Relaxed structures: SnNb2O6

In SnNb2O6, one Nb atom in 8 was replaced by V or Ta. All runs used one cell of 36 atoms, in which the atoms and the lattice relaxed.

V substituting for Nb in SnNb2O6 (C2/c), 1 in 8, relaxed in HSE06:
36
Lattice="-0.1239 4.8581 5.5951 -0.1354 -4.8312 5.5714 8.5259 -2.4123 -0.0788" pbc="T T T"
O 1.246 -0.424 0.476
Nb 2.93 -1.12 0.959
Sn 8.493 -1.313 1.249
O 3.677 0.28 1.93
O 7.228 -2.776 2.171
O 2.371 -2.264 2.283
O 6.004 -0.15 3.17
O 1.301 0.437 3.366
O 4.684 -2.672 3.556
Nb 2.805 -3.64 3.711
V 2.791 1.169 3.808
Sn -0.024 -1.058 4.261
Nb 5.504 -1.212 4.569
O 3.61 -5.122 4.71
O 3.592 -0.169 4.673
O 7.137 -1.997 4.968
O 2.351 2.169 5.032
O 2.314 -2.565 5.1
O 5.922 -4.648 5.971
O 5.928 0.208 5.972
O 1.07 -0.409 6.129
O 4.606 -2.1 6.334
O 4.62 2.72 6.359
Nb 2.747 -1.19 6.588
Sn -0.132 1.137 7.024
Nb 5.446 -3.572 7.356
Nb 5.477 1.267 7.387
O 3.557 0.293 7.53
O 7.071 -2.765 7.775
O 2.3 -2.257 7.95
O 5.876 -0.141 8.77
O 1.03 0.419 8.886
O 4.556 -2.679 9.153
Sn -0.21 -1.116 9.773
Nb 5.361 -1.265 10.131
O 7.035 -2.004 10.579

V substituting for Nb in SnNb2O6 (C2/c), 1 in 8, relaxed in PBEsol:
36
Lattice="-0.1231 4.8457 5.5578 -0.1254 -4.8324 5.5462 8.5036 -2.4176 -0.0677" pbc="T T T"
O 1.233 -0.412 0.46
Nb 2.911 -1.131 0.94
Sn 0.01 1.132 1.362
O 3.673 0.282 1.929
O 7.242 -2.766 2.214
O 2.342 -2.277 2.279
O 6.015 -0.157 3.15
O 1.279 0.422 3.305
O 4.674 -2.689 3.547
Nb 2.795 -3.663 3.686
V 2.79 1.169 3.765
Sn -0.037 -1.089 4.205
Nb 5.49 -1.221 4.56
O 3.616 -5.136 4.686
O 3.591 -0.192 4.654
O 7.135 -2.018 4.982
O 2.328 2.175 5.019
O 2.29 -2.564 5.083
O 5.932 -4.663 5.933
O 5.95 0.195 5.938
O 1.061 -0.397 6.078
O 4.597 -2.102 6.311
O 4.614 2.71 6.332
Nb 2.729 -1.185 6.533
Sn -0.154 1.157 6.96
Nb 5.431 -3.575 7.329
Nb 5.477 1.265 7.365
O 3.57 0.292 7.484
O 7.062 -2.763 7.776
O 2.28 -2.275 7.916
O 5.902 -0.155 8.719
O 1.023 0.383 8.817
O 4.531 -2.71 9.115
Sn -0.213 -1.157 9.709
Nb 5.377 -1.287 10.095
O 7.039 -2.041 10.553

V substituting for Nb in SnNb2O6 (C2/c), 1 in 8, relaxed in r2SCAN:
36
Lattice="-0.1159 4.8698 5.582 -0.1216 -4.8522 5.5665 8.5318 -2.4256 -0.0599" pbc="T T T"
O 1.235 -0.42 0.473
Nb 2.924 -1.132 0.966
Sn -0.004 1.108 1.358
O 3.677 0.295 1.929
O 7.26 -2.785 2.208
O 2.369 -2.262 2.315
O 6.021 -0.176 3.143
O 1.287 0.432 3.337
O 4.7 -2.706 3.573
Nb 2.81 -3.67 3.721
V 2.803 1.171 3.802
Sn -0.019 -1.063 4.237
Nb 5.52 -1.225 4.568
O 3.622 -5.162 4.703
O 3.598 -0.196 4.665
O 7.166 -2.015 4.992
O 2.318 -2.594 5.128
O 2.353 2.164 5.059
O 5.943 -4.658 5.941
O 5.956 0.219 5.942
O 1.071 -0.406 6.113
O 4.626 -2.099 6.345
O 4.641 2.735 6.368
Nb 2.751 -1.192 6.583
Sn -0.134 1.136 7.002
Nb 5.463 -3.589 7.35
Nb 5.502 1.269 7.382
O 3.576 0.304 7.513
O 7.097 -2.78 7.796
O 2.306 -2.259 7.972
O 5.909 -0.171 8.736
O 1.036 0.402 8.864
O 4.569 -2.721 9.161
Sn -0.193 -1.129 9.758
Nb 5.401 -1.285 10.124
O 7.073 -2.032 10.589

Ta substituting for Nb in SnNb2O6 (C2/c), 1 in 8, relaxed in HSE06:
36
Lattice="-0.1241 4.868 5.5806 -0.1211 -4.8773 5.5888 8.5827 -2.439 -0.0588" pbc="T T T"
O 1.247 -0.397 0.522
Nb 2.889 -1.211 0.93
Sn -0.005 1.109 1.436
O 3.711 0.279 1.952
O 7.268 -2.838 2.21
O 2.415 -2.262 2.335
O 6.035 -0.182 3.192
O 1.18 0.398 3.306
O 4.736 -2.722 3.582
Nb 2.846 -3.702 3.75
Ta 2.868 1.172 3.704
Sn -0.073 -1.109 4.198
Nb 5.566 -1.264 4.581
O 3.66 -5.151 4.739
O 3.649 -0.287 4.737
O 7.207 -2.046 4.999
O 2.351 -2.616 5.126
O 2.355 2.265 5.122
O 5.98 -4.704 5.983
O 5.975 0.168 5.984
O 1.126 -0.403 6.106
O 4.674 -2.166 6.374
O 4.68 2.712 6.372
Nb 2.78 -1.174 6.527
Sn -0.15 1.101 6.997
Nb 5.499 -3.621 7.371
Nb 5.501 1.257 7.371
O 3.594 0.274 7.524
O 7.139 -2.841 7.793
O 2.292 -2.267 7.912
O 5.913 -0.189 8.774
O 1.069 0.389 8.894
O 4.604 -2.731 9.167
Sn -0.198 -1.113 9.793
Nb 5.449 -1.263 10.17
O 7.08 -2.055 10.577

Ta substituting for Nb in SnNb2O6 (C2/c), 1 in 8, relaxed in PBEsol:
36
Lattice="-0.1157 4.8644 5.5599 -0.1151 -4.8719 5.5665 8.5674 -2.4346 -0.0483" pbc="T T T"
O 1.236 -0.381 0.498
Nb 2.88 -1.198 0.918
Sn -0.019 1.136 1.408
O 3.717 0.288 1.942
O 7.271 -2.819 2.238
O 2.393 -2.263 2.34
O 6.054 -0.174 3.179
O 1.176 0.383 3.279
O 4.727 -2.726 3.58
Nb 2.835 -3.702 3.724
Ta 2.855 1.165 3.685
Sn -0.073 -1.136 4.173
Nb 5.565 -1.267 4.582
O 3.669 -5.155 4.722
O 3.658 -0.292 4.719
O 7.212 -2.056 5.017
O 2.333 -2.608 5.12
O 2.337 2.263 5.112
O 6.002 -4.701 5.96
O 5.997 0.167 5.961
O 1.12 -0.385 6.063
O 4.669 -2.152 6.361
O 4.675 2.72 6.359
Nb 2.775 -1.166 6.494
Sn 8.421 -1.302 6.912
Nb 5.504 -3.61 7.36
Nb 5.505 1.263 7.362
O 3.607 0.286 7.498
O 7.151 -2.821 7.801
O 2.278 -2.266 7.897
O 5.94 -0.182 8.74
O 1.067 0.376 8.84
O 4.603 -2.733 9.144
Sn -0.194 -1.141 9.742
Nb 5.453 -1.268 10.146
O 7.095 -2.064 10.578

Ta substituting for Nb in SnNb2O6 (C2/c), 1 in 8, relaxed in r2SCAN:
36
Lattice="-0.1118 4.8837 5.5768 -0.1092 -4.8925 5.5845 8.5924 -2.4463 -0.0401" pbc="T T T"
O 1.239 -0.393 0.513
Nb 2.889 -1.208 0.941
Sn -0.011 1.114 1.421
O 3.717 0.296 1.949
O 7.296 -2.839 2.239
O 2.416 -2.254 2.371
O 6.058 -0.198 3.17
O 1.185 0.394 3.302
O 4.752 -2.746 3.601
Ta 2.87 1.171 3.714
Nb 2.848 -3.718 3.757
Sn -0.067 -1.113 4.191
Nb 5.586 -1.271 4.585
O 3.674 -5.185 4.734
O 3.662 -0.299 4.73
O 7.238 -2.057 5.026
O 2.359 -2.64 5.161
O 2.366 2.251 5.151
O 6.009 -4.701 5.96
O 6.004 0.187 5.962
O 1.127 -0.397 6.096
O 4.697 -2.155 6.391
O 4.703 2.738 6.389
Nb 2.789 -1.173 6.535
Sn 8.453 -1.338 6.946
Nb 5.526 -3.628 7.371
Nb 5.529 1.266 7.373
O 3.614 0.292 7.518
O 7.177 -2.843 7.819
O 2.309 -2.258 7.947
O 5.949 -0.206 8.748
O 1.077 0.383 8.881
O 4.632 -2.756 9.183
Sn -0.184 -1.121 9.777
Nb 5.481 -1.273 10.166
O 7.125 -2.067 10.602
